Relaxed structures: Fe5PtPdNi3

Films of Fe5PtPdNi3 with (110) faces were cut to different thicknesses. Each has the bulk's composition, and bare surfaces. The in-plane lattice was held at the bulk's, and all atoms relaxed.

The (110) surface of Fe5PtPdNi3 (P4mm), 3.7 Å film, spin-polarized, relaxed in PBEsol:
20
Lattice="17.7993 0 0 0 3.6508 0 0 0 14.8252" pbc="T T F"
Pt 1.91 0 6.447
Pd 15.924 0 6.452
Ni 5.493 0 6.618
Ni 8.88 0 6.619
Ni 12.29 0 6.618
Fe 0.045 1.825 6.579
Fe 3.787 1.825 6.564
Fe 7.183 1.825 6.563
Fe 10.589 1.825 6.571
Fe 13.995 1.825 6.595
Fe 0.045 0 8.246
Fe 13.995 0 8.231
Ni 5.493 1.825 8.208
Ni 8.88 1.825 8.207
Ni 12.29 1.825 8.207
Fe 3.787 0 8.261
Fe 7.183 0 8.262
Fe 10.589 0 8.254
Pt 1.91 1.825 8.378
Pd 15.924 1.825 8.373

The (110) surface of Fe5PtPdNi3 (P4mm), 5.5 Å film, spin-polarized, relaxed in PBEsol:
30
Lattice="17.7993 0 0 0 3.6508 0 0 0 16.6504" pbc="T T F"
Pt 1.904 0 6.397
Pd 15.915 0 6.38
Fe 0.053 1.825 6.517
Fe 3.832 1.825 6.521
Ni 8.885 0 6.648
Fe 7.171 1.825 6.605
Fe 10.602 1.825 6.607
Fe 13.939 1.825 6.593
Ni 5.482 0 6.659
Ni 12.312 0 6.677
Fe 0.005 0 8.325
Fe 3.757 0 8.325
Fe 7.183 0 8.325
Fe 10.588 0 8.325
Fe 14.071 0 8.325
Pt 1.903 1.825 8.325
Ni 5.462 1.825 8.325
Ni 8.886 1.825 8.325
Ni 12.314 1.825 8.325
Pd 15.934 1.825 8.325
Ni 5.482 0 9.992
Ni 8.885 0 10.003
Ni 12.312 0 9.973
Fe 7.171 1.825 10.046
Fe 10.602 1.825 10.043
Fe 0.053 1.825 10.133
Fe 3.832 1.825 10.13
Fe 13.939 1.825 10.058
Pt 1.904 0 10.253
Pd 15.915 0 10.271

The (110) surface of Fe5PtPdNi3 (P4mm), 7.3 Å film, spin-polarized, relaxed in PBEsol:
40
Lattice="17.7993 0 0 0 3.6508 0 0 0 18.4756" pbc="T T F"
Pd 15.868 0 6.319
Pt 1.92 0 6.364
Fe 0.038 1.825 6.451
Fe 3.86 1.825 6.551
Fe 13.904 1.825 6.59
Ni 5.511 0 6.701
Ni 8.894 0 6.698
Ni 12.3 0 6.717
Fe 7.166 1.825 6.652
Fe 10.634 1.825 6.66
Fe 17.784 0 8.227
Pd 15.942 1.825 8.247
Fe 3.751 0 8.313
Fe 14.072 0 8.32
Pt 1.857 1.825 8.275
Fe 7.19 0 8.369
Fe 10.601 0 8.37
Ni 5.456 1.825 8.378
Ni 8.895 1.825 8.351
Ni 12.349 1.825 8.393
Ni 5.456 0 10.098
Ni 8.895 0 10.124
Ni 12.349 0 10.083
Fe 7.19 1.825 10.107
Fe 10.601 1.825 10.106
Pt 1.857 0 10.2
Pd 15.942 0 10.228
Fe 3.751 1.825 10.163
Fe 14.072 1.825 10.155
Fe 17.784 1.825 10.248
Fe 7.166 0 11.824
Fe 10.634 0 11.816
Ni 5.511 1.825 11.775
Ni 8.894 1.825 11.777
Ni 12.3 1.825 11.759
Fe 3.86 0 11.925
Fe 13.904 0 11.886
Fe 0.038 0 12.025
Pt 1.92 1.825 12.111
Pd 15.868 1.825 12.157
